Relaxed structures: InGa2Al3N6

A uniaxial stress strained InGa2Al3N6 along [100]. Positive strain is tensile. Indices refer to the conventional cell of the ordered crystal (Cm). On the hexagonal axes of the simpler crystal in which Al and Ga aren't told apart, [100] is of the type <11-20>. The atoms and the rest of the lattice relaxed, so that the only stress is the imposed one.

InGa2Al3N6 (Cm), -1.5% uniaxial strain along [100], relaxed in PBEsol (Quantum ESPRESSO):
{"group": "Cm", "cell": {"a": 5.466, "b": 9.649, "c": 5.185, "beta": 90.04}, "sites": [["Al", "2a", 0.176, 0.5, 0.4997], ["Al", "4b", 0.3323, 0.3345, 0.0028], ["Ga", "4b", 0.162, 0.1713, 0.5001], ["In", "2a", 0.3342, 0, 0.0039], ["N", "2a", 0.2032, 0.5, 0.1355], ["N", "2a", 0.3389, 0, 0.5868], ["N", "4b", 0.1521, 0.1834, 0.1243], ["N", "4b", 0.3273, 0.3374, 0.6348]]}

InGa2Al3N6 (Cm), +1.5% uniaxial strain along [100], relaxed in PBEsol (Quantum ESPRESSO):
{"group": "Cm", "cell": {"a": 5.633, "b": 9.555, "c": 5.155, "beta": 90.05}, "sites": [["Al", "2a", 0.3249, 0, 0.4992], ["Al", "4b", 0.1668, 0.1657, 0.9962], ["Ga", "4b", 0.3393, 0.3288, 0.4986], ["In", "2a", 0.1627, 0.5, 0.9931], ["N", "2a", 0.1574, 0.5, 0.4143], ["N", "2a", 0.3006, 0, 0.8657], ["N", "4b", 0.1692, 0.1628, 0.3666], ["N", "4b", 0.3519, 0.3165, 0.8774]]}

InGa2Al3N6 (Cm), +3% uniaxial strain along [100], relaxed in PBEsol (Quantum ESPRESSO):
{"group": "Cm", "cell": {"a": 5.716, "b": 9.516, "c": 5.139, "beta": 90.06}, "sites": [["Al", "2a", 0.3253, 0, 0.4986], ["Al", "4b", 0.1665, 0.1659, 0.9956], ["Ga", "4b", 0.3398, 0.3288, 0.4979], ["In", "2a", 0.1614, 0.5, 0.9914], ["N", "2a", 0.1559, 0.5, 0.4149], ["N", "2a", 0.3021, 0, 0.8664], ["N", "4b", 0.1678, 0.1629, 0.3674], ["N", "4b", 0.3536, 0.3165, 0.8784]]}

InGa2Al3N6 (Cm), +3% uniaxial strain along [100], other dimensions held, relaxed in PBEsol (Quantum ESPRESSO):
{"group": "Cm", "cell": {"a": 5.716, "b": 9.599, "c": 5.171, "beta": 90.05}, "sites": [["Al", "2a", 0.325, 0, 0.4989], ["Al", "4b", 0.1667, 0.1658, 0.9957], ["Ga", "4b", 0.3394, 0.3288, 0.4983], ["In", "2a", 0.1622, 0.5, 0.9918], ["N", "2a", 0.1566, 0.5, 0.4144], ["N", "2a", 0.3014, 0, 0.8663], ["N", "4b", 0.1685, 0.1629, 0.3672], ["N", "4b", 0.3528, 0.3165, 0.8781]]}
